Relaxed structures: Bi2SO6

Films of Bi2SO6 with (001) faces were cut to different thicknesses. Each has the bulk's composition, and bare surfaces. Indices refer to the conventional cell of the ordered crystal (C2/c). The in-plane lattice was held at the bulk's, and all atoms relaxed.

The (001) surface of Bi2SO6 (C2/c), 3.9 Å film, relaxed in HSE06:
9
Lattice="4.2882 0 0 -2.1441 7.0848 0 0 0 15.6058" pbc="T T F"
O 1.353 0.055 6.7
Bi 1.745 5.133 6.879
O -0.192 4.182 6.974
O 3.024 1.669 7.264
S 2.137 0.587 7.803
O 0.879 6.589 8.342
O 1.952 4.076 8.632
Bi -0.399 3.126 8.727
O 1.353 1.119 8.906

The (001) surface of Bi2SO6 (C2/c), 3.9 Å film, relaxed in PBEsol:
9
Lattice="4.2053 0 0 -2.1026 7.0968 0 0 0 15.6058" pbc="T T F"
O 1.308 0.026 6.698
Bi 1.771 5.157 6.871
O -0.254 4.209 6.959
O 2.986 1.665 7.217
S 2.106 0.588 7.803
O 0.883 6.608 8.389
O 1.849 4.063 8.647
Bi -0.332 3.116 8.735
O 1.308 1.15 8.908

The (001) surface of Bi2SO6 (C2/c), 3.9 Å film, relaxed in r2SCAN:
9
Lattice="4.2303 0 0 -2.1151 7.1116 0 0 0 15.6058" pbc="T T F"
O 1.33 0.042 6.7
Bi 1.752 5.158 6.862
O -0.241 4.215 6.977
O 3.003 1.67 7.243
S 2.121 0.589 7.803
O 0.888 6.619 8.363
O 1.874 4.075 8.629
Bi -0.363 3.132 8.743
O 1.33 1.136 8.906

The (001) surface of Bi2SO6 (C2/c), 7.8 Å film, relaxed in HSE06:
18
Lattice="4.2882 0 0 -2.1441 7.0848 0 0 0 19.5124" pbc="T T F"
O 1.477 0.161 6.388
Bi 1.932 5.152 6.834
O 0.027 4.277 7.074
O 2.827 1.976 7.249
S 2.132 0.713 7.565
O 1.003 6.789 8.05
O 1.213 0.937 8.68
O 2.205 4.436 8.811
Bi -0.186 3.271 8.909
Bi 2.33 6.161 10.604
O -0.061 4.996 10.701
O 3.075 1.41 10.832
O 1.141 2.643 11.463
S 2.156 1.634 11.948
O 1.461 0.372 12.263
O 2.117 5.155 12.439
Bi 0.212 4.28 12.678
O 2.811 2.186 13.124

The (001) surface of Bi2SO6 (C2/c), 7.8 Å film, relaxed in PBEsol:
18
Lattice="4.2053 0 0 -2.1026 7.0968 0 0 0 19.5124" pbc="T T F"
O 1.339 0.104 6.466
Bi 2.006 5.136 6.811
O -0.02 4.273 7.048
O 2.733 1.934 7.269
S 2.047 0.675 7.637
O 0.945 6.737 8.12
O 1.131 0.923 8.777
O 2.127 4.422 8.839
Bi -0.081 3.28 8.956
Bi 2.184 6.168 10.557
O 3.074 1.429 10.736
O -0.025 5.027 10.673
O 1.158 2.711 11.393
S 2.159 1.676 11.876
O 1.472 0.417 12.243
O 2.122 5.175 12.465
Bi 0.096 4.313 12.702
O 2.866 2.248 13.047

The (001) surface of Bi2SO6 (C2/c), 7.8 Å film, relaxed in r2SCAN:
18
Lattice="4.2303 0 0 -2.1151 7.1116 0 0 0 19.5124" pbc="T T F"
O 1.385 0.13 6.442
Bi 1.966 5.16 6.81
O -0.008 4.293 7.06
O 2.767 1.95 7.262
S 2.077 0.693 7.61
O 0.967 6.778 8.087
O 1.166 0.931 8.741
O 2.148 4.44 8.821
Bi -0.121 3.289 8.937
Bi 2.237 6.179 10.576
O -0.033 5.027 10.692
O 3.064 1.425 10.771
O 1.148 2.69 11.425
S 2.153 1.663 11.903
O 1.463 0.406 12.251
O 2.123 5.175 12.452
Bi 0.15 4.308 12.703
O 2.845 2.226 13.071

The (001) surface of Bi2SO6 (C2/c), 11.7 Å film, relaxed in HSE06:
27
Lattice="4.2882 0 0 -2.1441 7.0848 0 0 0 23.4189" pbc="T T F"
O 1.322 0.151 6.489
Bi 1.931 5.147 6.777
O -0.032 4.321 7.059
O 2.573 1.993 7.429
S 2.019 0.659 7.669
O 0.981 6.783 8.007
O 1.139 0.702 8.846
O 2.183 4.516 8.79
Bi -0.156 3.414 8.98
O 3.161 1.505 10.54
Bi 2.268 6.185 10.501
O -0.165 5.051 10.672
O 1.481 2.95 11.434
S 2.316 1.76 11.709
O 1.481 0.571 11.985
O 1.979 5.555 12.747
O 3.161 2.016 12.879
Bi 0.124 4.421 12.918
Bi 4.132 0.107 14.439
O 1.139 2.819 14.573
O 0.039 6.09 14.629
O 3.125 3.823 15.412
S 2.019 2.862 15.75
O 2.573 1.528 15.99
O 2.112 6.285 16.36
Bi -0.213 5.459 16.642
O 1.322 3.37 16.93

The (001) surface of Bi2SO6 (C2/c), 11.7 Å film, relaxed in PBEsol:
27
Lattice="4.2053 0 0 -2.1026 7.0968 0 0 0 23.4189" pbc="T T F"
O 1.238 0.089 6.528
Bi 2.024 5.121 6.763
O -0.064 4.283 7.039
O 2.575 1.936 7.38
S 1.963 0.637 7.709
O 0.902 6.712 8.11
O 2.111 4.472 8.814
O 1.057 0.793 8.877
Bi -0.068 3.383 9.014
O 3.146 1.451 10.537
Bi 2.108 6.176 10.483
O -0.117 5.073 10.668
O 1.462 2.959 11.379
S 2.287 1.763 11.709
O 1.462 0.568 12.04
O 1.986 5.551 12.751
O 3.146 2.076 12.881
Bi 0.005 4.448 12.936
Bi 4.137 0.144 14.405
O 1.057 2.734 14.542
O 0.008 6.151 14.605
O 3.005 3.912 15.309
S 1.963 2.89 15.71
O 2.575 1.591 16.039
O 2.038 6.341 16.38
Bi -0.079 5.503 16.656
O 1.238 3.437 16.891

The (001) surface of Bi2SO6 (C2/c), 11.7 Å film, relaxed in r2SCAN:
27
Lattice="4.2303 0 0 -2.1151 7.1116 0 0 0 23.4189" pbc="T T F"
O 1.246 0.098 6.533
Bi 2.019 5.143 6.746
O -0.068 4.328 7.047
O 2.542 1.954 7.398
S 1.977 0.636 7.704
O 0.936 6.76 8.061
O 2.129 4.507 8.792
O 1.093 0.741 8.884
Bi -0.085 3.42 9
O 3.156 1.484 10.539
Bi 2.161 6.199 10.48
O -0.139 5.078 10.655
O 1.476 2.961 11.407
S 2.304 1.767 11.709
O 1.476 0.573 12.011
O 1.976 5.568 12.764
O 3.156 2.05 12.88
Bi 0.046 4.447 12.939
Bi 4.145 0.115 14.419
O 1.093 2.793 14.535
O 0.014 6.139 14.627
O 3.051 3.886 15.358
S 1.977 2.898 15.715
O 2.542 1.581 16.021
O 2.048 6.318 16.372
Bi -0.096 5.502 16.673
O 1.246 3.436 16.886

The (001) surface of Bi2SO6 (C2/c), 15.6 Å film, relaxed in HSE06:
36
Lattice="4.2882 0 0 -2.1441 7.0848 0 0 0 27.3255" pbc="T T F"
O 1.349 0.08 6.461
Bi 2.01 5.104 6.742
O -0.015 4.337 7.076
O 2.585 1.968 7.339
S 2.068 0.633 7.614
O 1.053 6.783 7.943
O 1.214 0.68 8.813
O 2.194 4.48 8.767
Bi -0.086 3.441 8.996
Bi 2.287 6.202 10.414
O 3.216 1.478 10.567
O -0.114 5.082 10.599
O 1.603 2.97 11.501
S 2.361 1.731 11.73
O 1.469 0.574 11.958
O 1.984 5.641 12.696
O 3.211 1.883 12.928
Bi 0.136 4.544 12.96
Bi 4.152 0.151 14.366
O 1.077 2.812 14.398
O 0.16 6.138 14.629
O 2.819 4.121 15.368
S 1.928 2.964 15.596
O 2.685 1.724 15.824
O 2.258 6.698 16.726
O 1.073 3.216 16.758
Bi -0.143 5.578 16.912
Bi 0.086 1.254 18.329
O -1.214 4.015 18.512
O 2.094 0.215 18.558
O 1.091 4.997 19.383
S 2.22 4.062 19.711
O 1.703 2.727 19.987
O 0.015 0.358 20.25
Bi 0.135 6.676 20.583
O -1.349 4.614 20.864

The (001) surface of Bi2SO6 (C2/c), 15.6 Å film, relaxed in PBEsol:
36
Lattice="4.2053 0 0 -2.1026 7.0968 0 0 0 27.3255" pbc="T T F"
O 1.275 0.072 6.512
Bi 2.064 5.101 6.759
O -0.027 4.274 7.056
O 2.621 1.926 7.345
S 2.004 0.635 7.685
O 0.941 6.708 8.095
O 2.142 4.457 8.81
O 1.099 0.805 8.853
Bi -0.028 3.39 9.036
Bi 2.132 6.189 10.447
O 3.171 1.43 10.553
O -0.069 5.096 10.658
O 1.544 2.981 11.42
S 2.319 1.752 11.728
O 1.449 0.58 12.033
O 2.002 5.603 12.717
O 3.189 2.004 12.91
Bi 0.026 4.536 12.969
Bi -0.026 0.167 14.357
O 1.016 2.699 14.415
O 0.101 6.196 14.609
O 2.756 4.123 15.292
S 1.886 2.95 15.597
O 2.662 1.721 15.905
O 2.171 6.704 16.667
O 1.034 3.273 16.773
Bi -0.03 5.61 16.879
Bi 0.028 1.313 18.29
O 2.063 0.246 18.515
O -1.099 3.898 18.472
O 1.162 5.092 19.231
S 2.202 4.068 19.64
O 1.584 2.776 19.98
O 0.027 0.429 20.269
Bi 0.039 6.699 20.567
O -1.275 4.631 20.813

The (001) surface of Bi2SO6 (C2/c), 15.6 Å film, relaxed in r2SCAN:
36
Lattice="4.2303 0 0 -2.1151 7.1116 0 0 0 27.3255" pbc="T T F"
O 1.291 0.074 6.506
Bi 2.061 5.12 6.733
O -0.029 4.32 7.06
O 2.599 1.941 7.338
S 2.025 0.634 7.664
O 0.983 6.756 8.035
O 1.146 0.761 8.846
O 2.157 4.483 8.779
Bi -0.041 3.428 9.016
Bi 2.18 6.213 10.427
O 3.191 1.452 10.562
O -0.083 5.108 10.625
O 1.576 2.983 11.453
S 2.337 1.746 11.729
O 1.455 0.584 12
O 1.988 5.636 12.709
O 3.195 1.953 12.92
Bi 0.066 4.553 12.965
Bi 4.165 0.16 14.36
O 1.035 2.76 14.406
O 0.127 6.188 14.616
O 2.775 4.129 15.326
S 1.894 2.966 15.596
O 2.654 1.729 15.872
O 2.199 6.716 16.7
O 1.04 3.261 16.763
Bi -0.065 5.611 16.899
Bi 0.041 1.285 18.31
O 2.074 0.229 18.547
O -1.146 3.952 18.48
O 1.133 5.068 19.291
S 2.205 4.078 19.661
O 1.631 2.772 19.987
O 0.029 0.393 20.265
Bi 0.054 6.704 20.593
O -1.291 4.639 20.82
